Relaxed structures: Ba3PbO

In Ba3PbO, every Ba atom was replaced by Ca or Sr. Each began in the structure of Ba3PbO, and the atoms and the lattice relaxed within its symmetry.

Ba3PbO (Pm-3m), relaxed in PBEsol (VASP):
{"group": "Pm-3m", "cell": {"a": 5.45}, "sites": [["Ba", "3c", 0, 0.5, 0.5], ["O", "1b", 0.5, 0.5, 0.5], ["Pb", "1a", 0, 0, 0]]}

Sr3PbO (Pm-3m), held on the lattice of Ba3PbO, relaxed in PBEsol (VASP):
{"group": "Pm-3m", "cell": {"a": 5.45}, "sites": [["O", "1b", 0.5, 0.5, 0.5], ["Pb", "1a", 0, 0, 0], ["Sr", "3c", 0, 0.5, 0.5]]}
